Sc6CuSe2 (P-62m)

This crystal was modelled from Sc6CuTe2 (P-62m) by replacing Te by Se.

We optimised the atoms and lattice with plane-wave r2SCAN in our DFT code, keeping the symmetry. We then ran LAK (VASP) on the result. For comparison we relaxed it with PBEsol (our DFT code) and the machine-learned potential MACE-MPA-0.

Computing times, on virtual CPUs of a shared Intel Xeon server
Method | k-points | One run
r2SCAN (our DFT code) | 5×5×8 | 73 s on 1 CPU
PBEsol (our DFT code) | 5×5×8 | 30 s on 1 CPU
LAK (VASP) | 5×5×8 | not given
MACE-MPA-0 | n/a | under 1 s on 1 CPU
One run is the wall time to compute the 9-atom cell from scratch, at fixed geometry with those k-points, plus any analysis of its bands, orbitals and charges, which differs between methods.

The density of states is a broadened average over interpolated bands, and can be 20% or more from the value at the Fermi level itself.

The crystal is hexagonal (P-62m). Its primitive cell in extended XYZ format, in Å:
9
Lattice="7.4924 0 0 -3.7462 6.4886 0 0 0 3.6744" pbc="T T T"
Sc 3.005 0 0
Sc 2.244 3.886 0
Sc -1.503 2.603 0
Sc 5.6 0 1.837
Sc 0.946 1.639 1.837
Sc -2.8 4.85 1.837
Cu 0 0 0
Se 0 4.326 1.837
Se 3.746 2.163 1.837

Property | Method and value
Formation energy (eV/atom) | r2SCAN gives −0.829, PBEsol gives −0.791, MACE-MPA-0 gives −0.723
Volume per atom (Å³) | r2SCAN gives 19.85, PBEsol gives 19.15, MACE-MPA-0 gives 19.80
Bulk modulus (GPa) | r2SCAN gives 80, PBEsol gives 83, MACE-MPA-0 gives 74
Density of states within 0.4 eV of E_F (states/eV per atom) | r2SCAN gives 1.01, PBEsol gives 1.13, LAK gives 0.92
Shear modulus (GPa) | r2SCAN gives 49, PBEsol gives 48, MACE-MPA-0 gives 38
Debye temperature from elasticity (K) | r2SCAN gives 398, PBEsol gives 395, MACE-MPA-0 gives 353

It has no band gap in r2SCAN, and the states at the Fermi level are mainly Sc d.

At 0 K, PBEsol finds no imaginary vibration at the zone centre, though MACE-MPA-0 finds it unstable, with imaginary vibration in a supercell of 18 atoms (down to 29i cm⁻¹).